Crystal record: HfZrRe2Si2 (P-62m)

This crystal was modelled from HfZrRe2Si2 (Amm2; itself made from HfReSi by substitution) by rearranging the Zr and Hf atoms into a pattern of space group P-62m.

Structure relaxed by PBE in the program Quantum ESPRESSO. Relaxed separately: the machine-learned potential SevenNet-0.

Computing times, on virtual CPUs of a shared server
Method | k-points | One run
PBE (Quantum ESPRESSO) | 5×5×5 | 3.2 min on 8 CPUs
r2SCAN (VASP) | 5×5×5 | not given
SevenNet-0 | n/a | under 1 s on 1 CPU
One run is the wall time to compute the 18-atom cell from scratch, at fixed geometry with those k-points, plus any analysis of its bands, orbitals and charges, which differs between methods.

The density of states is a broadened average over interpolated bands, and can be 20% or more from the value at the Fermi level itself.

Formation energy (eV/atom): PBE gives −0.770, SevenNet-0 gives −0.772
Volume per atom (Å³): PBE gives 16.02, SevenNet-0 gives 16.12
Bulk modulus (GPa): SevenNet-0 gives 199
Density of states within 0.4 eV of E_F (states/eV per atom): PBE gives 0.26

It has no band gap in PBE.

At 0 K, SevenNet-0 finds no imaginary vibration at the zone centre.

{"space_group": "P-62m (No. 189)", "abc_angstrom": [6.978, 6.978, 6.838], "angles": [90, 90, 120], "sites": [["Si", "4h", 0.3333, 0.6667, 0.2486], ["Si", "1b", 0, 0, 0.5], ["Si", "1a", 0, 0, 0], ["Zr", "3g", 0, 0.4046, 0.5], ["Hf", "3f", 0, 0.4032, 0], ["Re", "6i", 0, 0.7449, 0.2483]]}